Relaxed structures: Mg3Zn2CdS3Se3

In Mg3Zn2CdS3Se3, every Mg atom was replaced by Ca, Sn or Hg. Each began in the structure of Mg3Zn2CdS3Se3, and the atoms and the lattice relaxed within its symmetry.

Mg3Zn2CdS3Se3 (P31m), relaxed in r2SCAN:
{"group": "P31m", "cell": {"a": 7.057, "c": 6.592}, "sites": [["Cd", "1a", 0, 0, 0.0055], ["Mg", "3c", 0, 0.3376, 0.4849], ["S", "1a", 0, 0, 0.3942], ["S", "2b", "1/3", "2/3", 0.3676], ["Se", "3c", 0, 0.3545, 0.878], ["Zn", "2b", "1/3", "2/3", 0.0132]]}

Ca3Zn2CdS3Se3 (P31m), relaxed in PBEsol:
{"group": "P31m", "cell": {"a": 7.427, "c": 6.834}, "sites": [["Ca", "3c", 0, 0.6626, 0.4827], ["Cd", "1a", 0, 0, 0.0016], ["S", "1a", 0, 0, 0.372], ["S", "2b", "1/3", "2/3", 0.3494], ["Se", "3c", 0, 0.647, 0.9016], ["Zn", "2b", "1/3", "2/3", 0.0123]]}

Sn3Zn2CdS3Se3 (P31m), unstable to distortion according to a learned potential, relaxed in PBEsol:
{"group": "P31m", "cell": {"a": 6.985, "c": 7.946}, "sites": [["Cd", "1a", 0, 0, 0.9861], ["S", "1a", 0, 0, 0.6538], ["S", "2b", "1/3", "2/3", 0.6832], ["Se", "3c", 0, 0.6477, 0.0868], ["Sn", "3c", 0, 0.6553, 0.5041], ["Zn", "2b", "1/3", "2/3", 0.9854]]}

Hg3Zn2CdS3Se3 (P31m), relaxed in PBEsol:
{"group": "P31m", "cell": {"a": 7.134, "c": 6.724}, "sites": [["Cd", "1a", 0, 0, 0.0046], ["Hg", "3c", 0, 0.3392, 0.494], ["S", "1a", 0, 0, 0.3805], ["S", "2b", "1/3", "2/3", 0.3532], ["Se", "3c", 0, 0.3529, 0.8866], ["Zn", "2b", "1/3", "2/3", 0.0083]]}
